Relaxed structures: BN

In BN, every B atom was replaced by Al, Ga or In. Each began in the structure of BN, and the atoms and the lattice relaxed within its symmetry.

BN (F-43m), relaxed in LAK (VASP):
{"group": "F-43m", "cell": {"a": 3.627}, "sites": [["B", "4a", 0, 0, 0], ["N", "4d", 0.25, 0.25, 0.75]]}

InN (F-43m), relaxed in LAK (VASP):
{"group": "F-43m", "cell": {"a": 5.066}, "sites": [["In", "4a", 0, 0, 0], ["N", "4d", 0.25, 0.25, 0.75]]}
